Orthorhombic CaCdZn2O4 from first principles

CaCdZn2O4 was built from MgCdZn2O4 (Amm2; itself made from ZnO by substitution) by replacing Mg by Ca.

How was it computed?
PBE: plane-wave DFT (VASP), gave the structure
PET-OMat-S: machine-learned potential, relaxed for itself

Computing times, on virtual CPUs of a shared server
Method | k-points | One run
PBE (VASP) | 11×6×6 | 5.1 min on 1 CPU
PET-OMat-S | n/a | under 1 s on 1 CPU
One run is the wall time to compute the 8-atom cell from scratch, at fixed geometry with those k-points, plus any analysis of its bands, orbitals and charges, which differs between methods.

Where are the atoms?
{"space_group": "Amm2 (No. 38)", "abc_angstrom": [3.481, 8.078, 8.799], "angles": [90, 90, 90], "sites": [["O", "4e", 0.5, 0.3011, 0.4999], ["O", "2a", 0, 0, 0.6636], ["O", "2a", 0, 0, 0.3344], ["Ca", "2b", 0.5, 0, 0.8135], ["Zn", "4d", 0, 0.3247, 0.002], ["Cd", "2b", 0.5, 0, 0.1847]]}

Ca has 4 O at 2.18 to 2.30 Å; Zn has 4 O at 2.01 to 2.04 Å; Cd has 4 O at 2.18 to 2.29 Å.

What does the calculation predict?
Property | PBE | PET-OMat-S
Band gap (eV) | 0.86 | n/a
Formation energy (eV/atom) | −1.647 | n/a
Volume per atom (Å³) | 15.47 | 15.45
Bulk modulus (GPa) | n/a | 94

In PBE the gap is direct; the valence edge is mainly O p; the conduction edge is mainly O s, Zn s and Cd s.

What is known of its stability?
At 0 K, PET-OMat-S finds no imaginary vibration in a supercell of 16 atoms.